Relaxed structures: Mn14FeCo

One point defect at a time was put into Mn14FeCo: Mn vacancy (site 2 of 5); Mn vacancy (site 4 of 5). The perfect cell has 32 atoms. Its lattice was held, and the atoms relaxed.

Mn14FeCo (P4/mmm), spin-polarized, relaxed in r2SCAN (second run) (doubtful: it relaxed to a cell whose proportions differ from the given one's by over 8%):
{"group": "P4/mmm", "cell": {"a": 5.487, "c": 7.88}, "sites": [["Co", "1b", 0, 0, 0.5], ["Fe", "1d", 0.5, 0.5, 0.5], ["Mn", "1a", 0, 0, 0], ["Mn", "1c", 0.5, 0.5, 0], ["Mn", "2e", 0, 0.5, 0.5], ["Mn", "2f", 0, 0.5, 0], ["Mn", "8r", 0.2502, 0.2502, 0.2581]]}

A neutral Mn vacancy (site 2 of 5) in Mn14FeCo (P4/mmm), 32-atom cell, spin-polarized, relaxed in PBEsol (doubtful):
{"group": "I4/mmm", "cell": {"a": 6.987, "c": 13.782}, "sites": [["Co", "4d", 0, 0.5, 0.25], ["Fe", "4e", 0, 0, 0.2528], ["Mn", "2a", 0, 0, 0], ["Mn", "4c", 0, 0.5, 0], ["Mn", "8f", 0.25, 0.25, 0.25], ["Mn", "8h", 0.2488, 0.2488, 0.5], ["Mn", "16n", 0, 0.2479, 0.126], ["Mn", "16n", 0, 0.2496, 0.3762]]}

A neutral Mn vacancy (site 2 of 5) in Mn14FeCo (P4/mmm), 32-atom cell, spin-polarized, relaxed in r2SCAN (second run) (doubtful: it relaxed to a cell whose proportions differ from the given one's by over 8%):
{"group": "I4/mmm", "cell": {"a": 7.76, "c": 15.759}, "sites": [["Co", "4d", 0, 0.5, 0.25], ["Fe", "4e", 0, 0, 0.251], ["Mn", "2b", 0, 0, 0.5], ["Mn", "4c", 0, 0.5, 0], ["Mn", "8f", 0.25, 0.25, 0.25], ["Mn", "8h", 0.2494, 0.2494, 0], ["Mn", "16n", 0, 0.2484, 0.3724], ["Mn", "16n", 0, 0.2511, 0.1303]]}

A neutral Mn vacancy (site 4 of 5) in Mn14FeCo (P4/mmm), 32-atom cell, spin-polarized, relaxed in PBEsol (doubtful):
{"group": "Fmmm", "cell": {"a": 9.881, "b": 9.881, "c": 13.782}, "sites": [["Co", "8g", 0.2496, 0, 0], ["Fe", "8h", 0, 0.2459, 0], ["Mn", "4b", 0, 0, 0.5], ["Mn", "8c", 0, 0.25, 0.25], ["Mn", "8d", 0.25, 0, 0.25], ["Mn", "8e", 0.25, 0.25, 0], ["Mn", "8f", 0.25, 0.25, 0.25], ["Mn", "8i", 0, 0, 0.2493], ["Mn", "32p", 0.1241, 0.123, 0.1225], ["Mn", "32p", 0.1247, 0.124, 0.3747]]}

A neutral Mn vacancy (site 4 of 5) in Mn14FeCo (P4/mmm), 32-atom cell, spin-polarized, relaxed in r2SCAN (second run) (doubtful: it relaxed to a cell whose proportions differ from the given one's by over 8%):
{"group": "Fmmm", "cell": {"a": 10.974, "b": 10.974, "c": 15.759}, "sites": [["Co", "8g", 0.2401, 0, 0.5], ["Fe", "8h", 0, 0.2399, 0.5], ["Mn", "4b", 0, 0, 0.5], ["Mn", "8c", 0, 0.25, 0.25], ["Mn", "8d", 0.25, 0, 0.25], ["Mn", "8e", 0.25, 0.25, 0], ["Mn", "8f", 0.25, 0.25, 0.25], ["Mn", "8i", 0, 0, 0.25], ["Mn", "32p", 0.1244, 0.1219, 0.1149], ["Mn", "32p", 0.1245, 0.1262, 0.3794]]}
